Relaxed structures: MoSeTe

Biaxial strain was applied to MoSeTe in the (0001) plane. Positive strain is tensile. The atoms and the rest of the lattice relaxed, so that the only stress is the imposed one.

MoSeTe (P63mc), relaxed in PBE+D2 (ABINIT):
{"group": "P6_3mc", "cell": {"a": 3.425, "c": 13.496}, "sites": [["Mo", "2b", "1/3", "2/3", 0.2433], ["Se", "2b", "1/3", "2/3", 0.624], ["Te", "2b", "1/3", "2/3", 0.8827]]}

MoSeTe (P63mc), -1% biaxial strain in the (0001) plane, relaxed in PBE+D3(BJ) (VASP):
{"group": "P6_3mc", "cell": {"a": 3.352, "c": 13.226}, "sites": [["Mo", "2b", "1/3", "2/3", 0.2434], ["Se", "2b", "1/3", "2/3", 0.62], ["Te", "2b", "1/3", "2/3", 0.8865]]}

MoSeTe (P63mc), -1% biaxial strain in the (0001) plane, relaxed in PBE+D2 (ABINIT):
{"group": "P6_3mc", "cell": {"a": 3.39, "c": 13.563}, "sites": [["Mo", "2b", "1/3", "2/3", 0.2433], ["Se", "2b", "1/3", "2/3", 0.6237], ["Te", "2b", "1/3", "2/3", 0.883]]}

MoSeTe (P63mc), -0.5% biaxial strain in the (0001) plane, relaxed in PBE+D3(BJ) (VASP):
{"group": "P6_3mc", "cell": {"a": 3.369, "c": 13.197}, "sites": [["Mo", "2b", "1/3", "2/3", 0.2434], ["Se", "2b", "1/3", "2/3", 0.6203], ["Te", "2b", "1/3", "2/3", 0.8863]]}

MoSeTe (P63mc), -0.5% biaxial strain in the (0001) plane, relaxed in PBE+D2 (ABINIT):
{"group": "P6_3mc", "cell": {"a": 3.407, "c": 13.529}, "sites": [["Mo", "2b", "1/3", "2/3", 0.2433], ["Se", "2b", "1/3", "2/3", 0.6238], ["Te", "2b", "1/3", "2/3", 0.8829]]}

MoSeTe (P63mc), +0.5% biaxial strain in the (0001) plane, relaxed in PBE+D3(BJ) (VASP):
{"group": "P6_3mc", "cell": {"a": 3.403, "c": 13.14}, "sites": [["Mo", "2b", "1/3", "2/3", 0.2434], ["Se", "2b", "1/3", "2/3", 0.6206], ["Te", "2b", "1/3", "2/3", 0.8859]]}

MoSeTe (P63mc), +0.5% biaxial strain in the (0001) plane, relaxed in PBE+D2 (ABINIT):
{"group": "P6_3mc", "cell": {"a": 3.442, "c": 13.462}, "sites": [["Mo", "2b", "1/3", "2/3", 0.2433], ["Se", "2b", "1/3", "2/3", 0.6241], ["Te", "2b", "1/3", "2/3", 0.8826]]}

MoSeTe (P63mc), +1% biaxial strain in the (0001) plane, relaxed in PBE+D3(BJ) (VASP):
{"group": "P6_3mc", "cell": {"a": 3.42, "c": 13.113}, "sites": [["Mo", "2b", "1/3", "2/3", 0.2435], ["Se", "2b", "1/3", "2/3", 0.6208], ["Te", "2b", "1/3", "2/3", 0.8857]]}

MoSeTe (P63mc), +1% biaxial strain in the (0001) plane, relaxed in PBE+D2 (ABINIT):
{"group": "P6_3mc", "cell": {"a": 3.459, "c": 13.429}, "sites": [["Mo", "2b", "1/3", "2/3", 0.2433], ["Se", "2b", "1/3", "2/3", 0.6242], ["Te", "2b", "1/3", "2/3", 0.8824]]}

MoSeTe (P63mc), +1% biaxial strain in the (0001) plane, other dimensions held, relaxed in PBE+D3(BJ) (VASP):
{"group": "P6_3mc", "cell": {"a": 3.42, "c": 13.169}, "sites": [["Mo", "2b", "1/3", "2/3", 0.2435], ["Se", "2b", "1/3", "2/3", 0.6213], ["Te", "2b", "1/3", "2/3", 0.8852]]}

MoSeTe (P63mc), +1% biaxial strain in the (0001) plane, other dimensions held, relaxed in PBE+D2 (ABINIT):
{"group": "P6_3mc", "cell": {"a": 3.459, "c": 13.494}, "sites": [["Mo", "2b", "1/3", "2/3", 0.2434], ["Se", "2b", "1/3", "2/3", 0.6247], ["Te", "2b", "1/3", "2/3", 0.8819]]}
